Crystal record: NiZn2Te3 (Imm2)

This crystal was built from MnZn2Te3 (Imm2; itself made from ZnTe by substitution) by replacing Mn by Ni.

How was it computed?
VASP relaxed the cell in PBE, with PBE PAW potentials (Ni, Zn, Te), a 500 eV cutoff, Gaussian smearing of 0.1 eV. A copy was also relaxed with the machine-learned potential MACE-MPA-0.

Computing times, on virtual CPUs of a shared server
Method | k-points | One run
PBE (VASP) | 8×8×8 | 3.4 min on 2 CPUs
MACE-MPA-0 | n/a | under 1 s on 1 CPU
One run is the wall time to compute the 6-atom cell from scratch, at fixed geometry with those k-points, plus any analysis of its bands, orbitals and charges, which differs between methods.

The density of states is a broadened average over interpolated bands, and can be 20% or more from the value at the Fermi level itself. The properties listed below are for a state with no moment on Ni.

What does the calculation predict?
Property | PBE | MACE-MPA-0
Formation energy (eV/atom) | −0.257 | −0.297
Volume per atom (Å³) | 27.39 | 27.68
Bulk modulus (GPa) | n/a | 47
Density of states at E_F (states/eV per atom) | 0.72 | n/a

It has no band gap in PBE, and the states at the Fermi level are mainly Ni d and Te p.

What is known of its stability?
At 0 K, MACE-MPA-0 finds no imaginary vibration in a supercell of 24 atoms.

Where are the atoms?
Orthorhombic, Imm2 (No. 44), with a = 4.263 Å, b = 12.939 Å, c = 5.957 Å
Ni 2a (0, 0, 0.494)
Zn 4d (0, 0.3348, 0.504)
Te 2b (1/2, 0, 0.277), 4d (0, 0.1585, 0.735)